Relaxed structures: TiSi2O6

In TiSi2O6, every Si atom was replaced by C or Ge. Each began in the structure of TiSi2O6, and the atoms and the lattice relaxed within its symmetry.

TiC2O6 (C222), unstable to distortion according to a learned potential, relaxed in PBE (VASP):
{"group": "C222", "cell": {"a": 4.29, "b": 9.037, "c": 5.398}, "sites": [["C", "4k", 0.25, 0.25, 0.357], ["O", "4h", 0, 0.189, 0.5], ["O", "8l", 0.167, 0.3689, 0.2157], ["Ti", "2b", 0, 0.5, 0]]}

TiGe2O6 (C222), held on the lattice of TiSi2O6, relaxed in PBE (VASP) (doubtful):
{"group": "C222", "cell": {"a": 5.179, "b": 9.492, "c": 5.855}, "sites": [["Ge", "4k", 0.25, 0.25, 0.3366], ["O", "4h", 0, 0.1859, 0.5], ["O", "8l", 0.2102, 0.3967, 0.1692], ["Ti", "2b", 0, 0.5, 0]]}
